Relaxed structures: Cu2SiO3

Biaxial strain was applied to Cu2SiO3 in the (100) plane. Positive strain is tensile. The atoms and the rest of the lattice relaxed, so that the only stress is the imposed one.

Cu2SiO3 (Cmc21), relaxed in rVV10 (doubtful):
{"group": "Cmc2_1", "cell": {"a": 9.369, "b": 6.4, "c": 5.32}, "sites": [["Cu", "8b", 0.1484, 0.001, 0.3673], ["O", "4a", 0, 0.4947, 0.8583], ["O", "8b", 0.1473, 0.2111, 0.1163], ["Si", "4a", 0, 0.3543, 0.1129]]}

Cu2SiO3 (Cmc21), relaxed in r2SCAN+D3(BJ):
{"group": "Cmc2_1", "cell": {"a": 8.935, "b": 6.338, "c": 5.251}, "sites": [["Cu", "8b", 0.1499, 0.0004, 0.3658], ["O", "4a", 0, 0.4979, 0.8621], ["O", "8b", 0.1522, 0.2104, 0.1154], ["Si", "4a", 0, 0.3532, 0.1139]]}

Cu2SiO3 (Cmc21), relaxed in HSE06+D3(BJ):
{"group": "Cmc2_1", "cell": {"a": 9.084, "b": 6.264, "c": 5.284}, "sites": [["Cu", "8b", 0.1539, 0.0012, 0.3681], ["O", "4a", 0, 0.4931, 0.8564], ["O", "8b", 0.1496, 0.2109, 0.1168], ["Si", "4a", 0, 0.3535, 0.1122]]}

Cu2SiO3 (Cmc21), -1.6% biaxial strain in the (100) plane, relaxed in rVV10:
{"group": "Cmc2_1", "cell": {"a": 9.576, "b": 6.297, "c": 5.235}, "sites": [["Cu", "8b", 0.1483, 0.0084, 0.3862], ["O", "4a", 0, 0.458, 0.8128], ["O", "8b", 0.1454, 0.2158, 0.1273], ["Si", "4a", 0, 0.3557, 0.0987]]}

Cu2SiO3 (Cmc21), -1.6% biaxial strain in the (100) plane, relaxed in r2SCAN+D3(BJ):
{"group": "Cmc2_1", "cell": {"a": 9.133, "b": 6.237, "c": 5.167}, "sites": [["Cu", "8b", 0.1493, 0.0089, 0.3874], ["O", "4a", 0, 0.4576, 0.8109], ["O", "8b", 0.1501, 0.2153, 0.1277], ["Si", "4a", 0, 0.3549, 0.0973]]}

Cu2SiO3 (Cmc21), -1.6% biaxial strain in the (100) plane, relaxed in HSE06+D3(BJ):
{"group": "Cmc2_1", "cell": {"a": 9.272, "b": 6.165, "c": 5.197}, "sites": [["Cu", "8b", 0.1535, 0.009, 0.3876], ["O", "4a", 0, 0.4556, 0.8102], ["O", "8b", 0.1477, 0.216, 0.128], ["Si", "4a", 0, 0.3553, 0.097]]}

Cu2SiO3 (Cmc21), -0.8% biaxial strain in the (100) plane, relaxed in rVV10:
{"group": "Cmc2_1", "cell": {"a": 9.479, "b": 6.348, "c": 5.278}, "sites": [["Cu", "8b", 0.1484, 0.0053, 0.3786], ["O", "4a", 0, 0.4719, 0.8304], ["O", "8b", 0.1463, 0.2132, 0.1231], ["Si", "4a", 0, 0.3548, 0.1045]]}

Cu2SiO3 (Cmc21), -0.8% biaxial strain in the (100) plane, relaxed in r2SCAN+D3(BJ):
{"group": "Cmc2_1", "cell": {"a": 9.039, "b": 6.288, "c": 5.209}, "sites": [["Cu", "8b", 0.1496, 0.0055, 0.3793], ["O", "4a", 0, 0.4717, 0.8292], ["O", "8b", 0.1511, 0.2127, 0.1234], ["Si", "4a", 0, 0.3539, 0.1037]]}

Cu2SiO3 (Cmc21), -0.8% biaxial strain in the (100) plane, relaxed in HSE06+D3(BJ):
{"group": "Cmc2_1", "cell": {"a": 9.185, "b": 6.215, "c": 5.24}, "sites": [["Cu", "8b", 0.1536, 0.0057, 0.3799], ["O", "4a", 0, 0.4694, 0.8276], ["O", "8b", 0.1486, 0.2133, 0.124], ["Si", "4a", 0, 0.3542, 0.1031]]}

Cu2SiO3 (Cmc21), +0.8% biaxial strain in the (100) plane, relaxed in rVV10:
{"group": "Cmcm", "cell": {"a": 9.264, "b": 6.451, "c": 5.363}, "sites": [["Cu", "8e", 0.1483, 0, 0], ["O", "4b", 0, 0.5, 0], ["O", "8g", 0.1479, 0.21, 0.75], ["Si", "4c", 0, 0.3552, 0.75]]}

Cu2SiO3 (Cmc21), +0.8% biaxial strain in the (100) plane, relaxed in r2SCAN+D3(BJ):
{"group": "Cmcm", "cell": {"a": 8.834, "b": 6.389, "c": 5.293}, "sites": [["Cu", "8e", 0.1499, 0, 0], ["O", "4b", 0, 0.5, 0], ["O", "8g", 0.1528, 0.2095, 0.75], ["Si", "4c", 0, 0.3542, 0.75]]}

Cu2SiO3 (Cmc21), +0.8% biaxial strain in the (100) plane, relaxed in HSE06+D3(BJ):
{"group": "Cmcm", "cell": {"a": 8.984, "b": 6.315, "c": 5.324}, "sites": [["Cu", "8e", 0.1538, 0, 0], ["O", "4b", 0, 0.5, 0], ["O", "8g", 0.1502, 0.2099, 0.75], ["Si", "4c", 0, 0.3544, 0.75]]}

Cu2SiO3 (Cmc21), +1.6% biaxial strain in the (100) plane, relaxed in rVV10 (doubtful):
{"group": "Cmcm", "cell": {"a": 9.155, "b": 6.502, "c": 5.405}, "sites": [["Cu", "8e", 0.1483, 0, 0], ["O", "4b", 0, 0.5, 0], ["O", "8g", 0.1486, 0.2092, 0.75], ["Si", "4c", 0, 0.356, 0.75]]}

Cu2SiO3 (Cmc21), +1.6% biaxial strain in the (100) plane, relaxed in r2SCAN+D3(BJ):
{"group": "Cmcm", "cell": {"a": 8.735, "b": 6.44, "c": 5.335}, "sites": [["Cu", "8e", 0.1502, 0, 0], ["O", "4b", 0, 0.5, 0], ["O", "8g", 0.1534, 0.2087, 0.75], ["Si", "4c", 0, 0.3551, 0.75]]}

Cu2SiO3 (Cmc21), +1.6% biaxial strain in the (100) plane, relaxed in HSE06+D3(BJ):
{"group": "Cmcm", "cell": {"a": 8.879, "b": 6.366, "c": 5.366}, "sites": [["Cu", "8e", 0.1539, 0, 0], ["O", "4b", 0, 0.5, 0], ["O", "8g", 0.1509, 0.2091, 0.75], ["Si", "4c", 0, 0.3553, 0.75]]}

Cu2SiO3 (Cmc21), +1.6% biaxial strain in the (100) plane, other dimensions held, relaxed in rVV10:
{"group": "Cmcm", "cell": {"a": 9.368, "b": 6.502, "c": 5.405}, "sites": [["Cu", "8e", 0.1461, 0, 0], ["O", "4b", 0, 0.5, 0], ["O", "8g", 0.1453, 0.2088, 0.75], ["Si", "4c", 0, 0.356, 0.75]]}

Cu2SiO3 (Cmc21), +1.6% biaxial strain in the (100) plane, other dimensions held, relaxed in r2SCAN+D3(BJ):
{"group": "Cmcm", "cell": {"a": 8.937, "b": 6.44, "c": 5.335}, "sites": [["Cu", "8e", 0.1479, 0, 0], ["O", "4b", 0, 0.5, 0], ["O", "8g", 0.1501, 0.2082, 0.75], ["Si", "4c", 0, 0.3551, 0.75]]}

Cu2SiO3 (Cmc21), +1.6% biaxial strain in the (100) plane, other dimensions held, relaxed in HSE06+D3(BJ):
{"group": "Cmcm", "cell": {"a": 9.084, "b": 6.366, "c": 5.366}, "sites": [["Cu", "8e", 0.1517, 0, 0], ["O", "4b", 0, 0.5, 0], ["O", "8g", 0.1476, 0.2087, 0.75], ["Si", "4c", 0, 0.3552, 0.75]]}
